Relaxed structures: LuTaO4

Biaxial strain was applied to LuTaO4 in the (001) plane. Positive strain is tensile. The atoms and the rest of the lattice relaxed, so that the only stress is the imposed one.

LuTaO4 (C2/c), -1% biaxial strain in the (001) plane, relaxed in HSE06 (VASP):
{"group": "C2/c", "cell": {"a": 6.853, "b": 10.765, "c": 5.031, "beta": 130.17}, "sites": [["Lu", "4e", 0, 0.1323, 0.25], ["O", "8f", 0.1574, 0.2886, 0.6582], ["O", "8f", 0.2436, 0.4688, 0.2182], ["Ta", "4e", 0, 0.3999, 0.75]]}

LuTaO4 (C2/c), -1% biaxial strain in the (001) plane, relaxed in PBEsol (VASP):
{"group": "C2/c", "cell": {"a": 6.814, "b": 10.689, "c": 5.021, "beta": 130.26}, "sites": [["Lu", "4e", 0, 0.1322, 0.75], ["O", "8f", 0.1587, 0.2865, 0.158], ["O", "8f", 0.2455, 0.4693, 0.7217], ["Ta", "4e", 0, 0.3996, 0.25]]}

LuTaO4 (C2/c), -1% biaxial strain in the (001) plane, relaxed in r2SCAN (VASP):
{"group": "C2/c", "cell": {"a": 6.866, "b": 10.739, "c": 5.039, "beta": 130.46}, "sites": [["Lu", "4e", 0, 0.1314, 0.25], ["O", "8f", 0.1594, 0.2872, 0.6592], ["O", "8f", 0.2455, 0.4687, 0.2184], ["Ta", "4e", 0, 0.3982, 0.75]]}

LuTaO4 (C2/c), -0.5% biaxial strain in the (001) plane, relaxed in HSE06 (VASP):
{"group": "C2/c", "cell": {"a": 6.888, "b": 10.819, "c": 5.03, "beta": 130.45}, "sites": [["Lu", "4e", 0, 0.1323, 0.75], ["O", "8f", 0.158, 0.2892, 0.1588], ["O", "8f", 0.2437, 0.4687, 0.7181], ["Ta", "4e", 0, 0.3993, 0.25]]}

LuTaO4 (C2/c), -0.5% biaxial strain in the (001) plane, relaxed in PBEsol (VASP):
{"group": "C2/c", "cell": {"a": 6.848, "b": 10.743, "c": 5.019, "beta": 130.53}, "sites": [["Lu", "4e", 0, 0.1322, 0.75], ["O", "8f", 0.1595, 0.2872, 0.1588], ["O", "8f", 0.2456, 0.4693, 0.7215], ["Ta", "4e", 0, 0.3991, 0.25]]}

LuTaO4 (C2/c), -0.5% biaxial strain in the (001) plane, relaxed in r2SCAN (VASP):
{"group": "C2/c", "cell": {"a": 6.901, "b": 10.793, "c": 5.038, "beta": 130.74}, "sites": [["Lu", "4e", 0, 0.1314, 0.25], ["O", "8f", 0.16, 0.2878, 0.6598], ["O", "8f", 0.2458, 0.4687, 0.218], ["Ta", "4e", 0, 0.3975, 0.75]]}

LuTaO4 (C2/c), +0.5% biaxial strain in the (001) plane, relaxed in HSE06 (VASP):
{"group": "C2/c", "cell": {"a": 6.957, "b": 10.928, "c": 5.029, "beta": 131.0}, "sites": [["Lu", "4e", 0, 0.1322, 0.75], ["O", "8f", 0.1591, 0.2905, 0.16], ["O", "8f", 0.2442, 0.4685, 0.7174], ["Ta", "4e", 0, 0.3981, 0.25]]}

LuTaO4 (C2/c), +0.5% biaxial strain in the (001) plane, relaxed in PBEsol (VASP):
{"group": "C2/c", "cell": {"a": 6.917, "b": 10.851, "c": 5.016, "beta": 131.08}, "sites": [["Lu", "4e", 0, 0.1321, 0.25], ["O", "8f", 0.1608, 0.2885, 0.6602], ["O", "8f", 0.2459, 0.4693, 0.2211], ["Ta", "4e", 0, 0.3978, 0.75]]}

LuTaO4 (C2/c), +0.5% biaxial strain in the (001) plane, relaxed in r2SCAN (VASP):
{"group": "C2/c", "cell": {"a": 6.97, "b": 10.902, "c": 5.039, "beta": 131.31}, "sites": [["Lu", "4e", 0, 0.1313, 0.25], ["O", "8f", 0.1613, 0.289, 0.661], ["O", "8f", 0.2464, 0.4686, 0.2167], ["Ta", "4e", 0, 0.3961, 0.75]]}

LuTaO4 (C2/c), +1% biaxial strain in the (001) plane, relaxed in HSE06 (VASP):
{"group": "C2/c", "cell": {"a": 6.991, "b": 10.982, "c": 5.031, "beta": 131.29}, "sites": [["Lu", "4e", 0, 0.1321, 0.25], ["O", "8f", 0.1597, 0.2911, 0.6606], ["O", "8f", 0.2446, 0.4684, 0.2169], ["Ta", "4e", 0, 0.3974, 0.75]]}

LuTaO4 (C2/c), +1% biaxial strain in the (001) plane, relaxed in PBEsol (VASP):
{"group": "C2/c", "cell": {"a": 6.951, "b": 10.905, "c": 5.016, "beta": 131.36}, "sites": [["Lu", "4e", 0, 0.1321, 0.75], ["O", "8f", 0.1615, 0.2891, 0.1609], ["O", "8f", 0.2461, 0.4692, 0.7207], ["Ta", "4e", 0, 0.3972, 0.25]]}

LuTaO4 (C2/c), +1% biaxial strain in the (001) plane, relaxed in r2SCAN (VASP):
{"group": "C2/c", "cell": {"a": 7.005, "b": 10.956, "c": 5.04, "beta": 131.61}, "sites": [["Lu", "4e", 0, 0.1309, 0.75], ["O", "8f", 0.1621, 0.2895, 0.1617], ["O", "8f", 0.2469, 0.4684, 0.7156], ["Ta", "4e", 0, 0.3951, 0.25]]}

LuTaO4 (C2/c), +1% biaxial strain in the (001) plane, other dimensions held, relaxed in HSE06 (VASP):
{"group": "C2/c", "cell": {"a": 6.991, "b": 10.982, "c": 5.051, "beta": 131.01}, "sites": [["Lu", "4e", 0, 0.1322, 0.75], ["O", "8f", 0.1585, 0.2915, 0.1594], ["O", "8f", 0.2442, 0.4681, 0.7161], ["Ta", "4e", 0, 0.3982, 0.25]]}

LuTaO4 (C2/c), +1% biaxial strain in the (001) plane, other dimensions held, relaxed in PBEsol (VASP):
{"group": "C2/c", "cell": {"a": 6.951, "b": 10.905, "c": 5.039, "beta": 131.09}, "sites": [["Lu", "4e", 0, 0.1322, 0.75], ["O", "8f", 0.1599, 0.2895, 0.1591], ["O", "8f", 0.2458, 0.4689, 0.72], ["Ta", "4e", 0, 0.398, 0.25]]}

LuTaO4 (C2/c), +1% biaxial strain in the (001) plane, other dimensions held, relaxed in r2SCAN (VASP):
{"group": "C2/c", "cell": {"a": 7.005, "b": 10.956, "c": 5.06, "beta": 131.3}, "sites": [["Lu", "4e", 0, 0.131, 0.25], ["O", "8f", 0.1606, 0.2899, 0.6601], ["O", "8f", 0.2465, 0.4681, 0.2151], ["Ta", "4e", 0, 0.396, 0.75]]}
